Orthorhombic Ni3In5Sn3Sb from first principles

Ni3In5Sn3Sb was built from Au3In5Sn3Sb (Amm2; itself made from AuIn2 by substitution) by replacing Au by Ni.

We optimised the atoms and lattice with plane-wave PBEsol in VASP, keeping the symmetry. For comparison we relaxed it with the machine-learned potential PET-OMat-S.

Computing times, on virtual CPUs of a shared server
Method | k-points | One run
PBEsol (VASP) | 6×4×4 | 3.2 min on 4 CPUs
PET-OMat-S | n/a | under 1 s on 1 CPU
One run is the wall time to compute the 12-atom cell from scratch, at fixed geometry with those k-points, plus any analysis of its bands, orbitals and charges, which differs between methods.

The density of states is a broadened average over interpolated bands, and can be 20% or more from the value at the Fermi level itself. The properties listed below are for a state with no moment on Ni.

{"space_group": "Amm2 (No. 38)", "abc_angstrom": [4.438, 8.988, 13.158], "angles": [90, 90, 90], "sites": [["In", "2a", 0, 0, 0.3883], ["In", "4e", 0.5, 0.2791, 0.1341], ["In", "2a", 0, 0, 0.8432], ["In", "2a", 0, 0, 0.6149], ["Sn", "2a", 0, 0, 0.1558], ["Sn", "4e", 0.5, 0.2247, 0.3641], ["Sb", "2b", 0.5, 0, 0.0003], ["Ni", "4d", 0, 0.2454, 0.2518], ["Ni", "2b", 0.5, 0, 0.4974]]}

At 0 K, PET-OMat-S finds a vibration that is very soft or unstable.

Property | Method and value
Formation energy (eV/atom) | PBEsol gives −0.109, PET-OMat-S gives −0.083
Volume per atom (Å³) | PBEsol gives 21.87, PET-OMat-S gives 23.01
Density of states within 0.4 eV of E_F (states/eV per atom) | PBEsol gives 0.43

It has no band gap in PBEsol.